Crystal record: In2GaBAs4 (I-42m)

This crystal was derived from In2GaAlAs4 (I-42m; itself made from InAs by substitution) by replacing Al by B.

Our DFT code relaxed the cell in r2SCAN, with our DFT code's soft PAW datasets, plane waves to 500 eV, Gaussian smearing of 0.1 eV. That geometry also served for the hybrid HSE06 (our DFT code) and r2SCAN+SOC (our DFT code). A copy was also relaxed with PBEsol (our DFT code).

Computing times, on virtual CPUs of a shared AMD EPYC server
Method | k-points | One run
r2SCAN (our DFT code) | 8×8×8 | 2.4 min on 1 CPU
r2SCAN (VASP) | 8×8×8 | not given
PBEsol (our DFT code) | 8×8×8 | 82 s on 1 CPU
r2SCAN+SOC (our DFT code) | 8×8×8 | 3.3 min on 2 CPUs
TM (VASP) | 8×8×8 | not given
HSE06 (our DFT code) | 5×5×5 | 1.9 min on 4 CPUs
HISS+SOC (our DFT code) | 5×5×5 | 2.3 min on 12 CPUs
One run is the wall time to compute the 8-atom cell from scratch, at fixed geometry with those k-points, plus any analysis of its bands, orbitals and charges, which differs between methods.

Property | Method and value
Band gap (eV) | r2SCAN gives 0.29, HSE06 gives 0.66, PBEsol gives 0.00, r2SCAN+SOC gives 0.18
Formation energy (eV/atom) | r2SCAN gives −0.189, PBEsol gives −0.054
Volume per atom (Å³) | r2SCAN gives 22.77, PBEsol gives 22.51

The r2SCAN gap is so narrow that the bands may be crossed or inverted. The tight-binding model GFN1-xTB has no result, as it failed a test of convergence.

At 0 K, the machine-learned potential MACE-MPA-0 finds no imaginary vibration in a supercell of 64 atoms.

The crystal is tetragonal (I-42m). Its primitive cell in POSCAR format:
In2GaBAs4
1.0
-2.8142 2.8142 5.7503
2.8142 -2.8142 5.7503
2.8142 2.8142 -5.7503
B Ga As In
1 1 4 2
Direct
0.5 0.5 0
0 0 0
0.1741 0.6149 0
0.6149 0.1741 0
0.8259 0.8259 0.4408
0.3851 0.3851 0.5592
0.25 0.75 0.5
0.75 0.25 0.5

In has 4 As at 2.60 Å; Ga has 4 As at 2.54 Å; B has 4 As at 2.13 Å.